AgNiCu2Al4 (Pmmm)

AgNiCu2Al4 was derived from PtNiCu2Al4 (Pmmm; itself made from AlCu by substitution) by replacing Pt by Ag.

The geometry is from PBE (GPAW, 600 eV cutoff) under symmetry constraints. Values from the machine-learned potential PET-OMat-S follow a separate relaxation.

Computing times, on virtual CPUs of a shared server
Method | k-points | One run
PBE (GPAW) | 13×7×7 | 2.6 min on 6 CPUs
PET-OMat-S | n/a | under 1 s on 1 CPU
One run is the wall time to compute the 8-atom cell from scratch, at fixed geometry with those k-points, plus any analysis of its bands, orbitals and charges, which differs between methods.

The density of states is a broadened average over interpolated bands, and can be 20% or more from the value at the Fermi level itself. The properties listed below are for a state with no moment on Ni.

data_AgNiCu2Al4
_symmetry_space_group_name_H-M 'Pmmm'
_symmetry_Int_Tables_number 47
_cell_length_a 2.964
_cell_length_b 5.825
_cell_length_c 6.433
_cell_angle_alpha 90
_cell_angle_beta 90
_cell_angle_gamma 90
loop_
_atom_site_label
_atom_site_fract_x
_atom_site_fract_y
_atom_site_fract_z
Al1 0 0.2525 0.2705
Ni1 0.5 0 0.5
Cu1 0.5 0.5 0
Cu2 0.5 0.5 0.5
Ag1 0.5 0 0

At 0 K, PET-OMat-S finds it unstable, with imaginary vibration in a supercell of 16 atoms (down to 39i cm⁻¹).

Property | PBE | PET-OMat-S
Formation energy (eV/atom) | −0.233 | −0.238
Volume per atom (Å³) | 13.88 | 13.76
Bulk modulus (GPa) | n/a | 118
Density of states at E_F (states/eV per atom) | 0.24 | n/a

It has no band gap in PBE. The force field EAM has no result, as it relaxes the crystal to another structure.